LiSrNiF6 (P-31c)

The starting structure is Materials Project mp-559663.

Method
VASP relaxed the atoms and the lattice in PBE+U, with PBE PAW potentials (Li_sv, F, Ni_pv, Sr_sv), a 520 eV cutoff, Gaussian smearing of 0.05 eV, U = 6.2 eV on Ni d and 5×5×2 k-points along the computed cell's own vectors. r2SCAN was run once at that geometry, with no U, from the same starting spins. The spins are collinear and spin–orbit coupling is left out, so no moment has an orbital part. An atom's moment is the part within a sphere round it, so the atoms' moments needn't add up to the cell's. In a test, such moments on V to Ni lay typically 0.2 to 0.4 μB from measured ordered moments. In a test, a search of spin orders like the one below ended with antiparallel spins for three in four known antiferromagnets, and with parallel ones for seven in eight ferromagnets.

Computing times, on virtual CPUs of a shared Intel Xeon server
Method | k-points | Work | Runs | Total CPU time
PBE+U (VASP) | 5×5×2 | 1 cell of 18 atoms, relaxed | 6 | 68 min
r2SCAN (VASP) | 5×5×2 | 1 cell of 18 atoms, fixed geometry | 1 | 77 min
A total includes any relaxation, mostly from another method's geometry, and further runs for band edges, spin states, other properties or references, whose cells and meshes can differ.

The PBE+U formation energy is against the pure elements, each relaxed by the same method but with no U on Ni. It includes the fitted corrections of Wang et al. (2021) that the Materials Project uses: −0.462 eV for each F and −2.541 eV for each Ni. In a test on known compounds, such values lay typically 0.05 eV per atom from measured enthalpies, and over 0.18 in one case of ten. It doesn't show whether the crystal is stable against other compounds.

Structure
The crystal is trigonal (P-31c). Its 18-atom cell in POSCAR format:
LiSrNiF6
1.0
5.2254 0 0
-2.6127 4.5253 0
0 0 10.4395
Li F Ni Sr
2 12 2 2
Direct
0.3333 0.6667 0.25
0.6667 0.3333 0.75
0.3766 0.0196 0.1462
0.6234 0.643 0.6462
0.357 0.9804 0.6462
0.0196 0.3766 0.6462
0.9804 0.6234 0.3538
0.9804 0.357 0.1462
0.643 0.6234 0.1462
0.643 0.0196 0.3538
0.0196 0.643 0.8538
0.3766 0.357 0.3538
0.6234 0.9804 0.8538
0.357 0.3766 0.8538
0.6667 0.3333 0.25
0.3333 0.6667 0.75
0 0 0
0 0 0.5

Spin moments in μB, in the same order of atoms:
PBE+U: 0.00 0.00 0.10 0.10 0.10 0.10 0.10 0.10 0.10 0.10 0.10 0.10 0.10 0.10 2.34 2.34 0.01 0.01
r2SCAN: 0.00 0.00 0.12 0.12 0.12 0.12 0.12 0.12 0.12 0.12 0.12 0.12 0.12 0.12 2.22 2.22 0.00 0.00

Results
Net spin moment of the 18-atom cell: PBE+U gives 6.00 μB, r2SCAN gives 6.00 μB
Formation energy: PBE+U gives −3.015 eV/atom
Volume: PBE+U gives 13.71 Å³ per atom

In PBE+U the state given has parallel spins, and a gap at the computed k-points. Its spins started with sizes of 3 μB on Ni. The crystal was first relaxed from a start with parallel spins, and one other pattern of signs was then tried at that geometry. The first state is the one given. The other had antiparallel spins that cancel, and lay within 1 meV per atom of Ni of it, above or below. So small a difference leaves the true order open. The relaxation kept the symmetry of the atoms and their starting spins. Any distortions of under 0.02 Å were then averaged out.

Experiment
The measured lattice constant a is 5.1241 Å (Fleischer and Hoppe, 1982), while PBE+U gives 5.225 Å. The measured lattice constant c is 10.341 Å (Fleischer and Hoppe, 1982), while PBE+U gives 10.440 Å.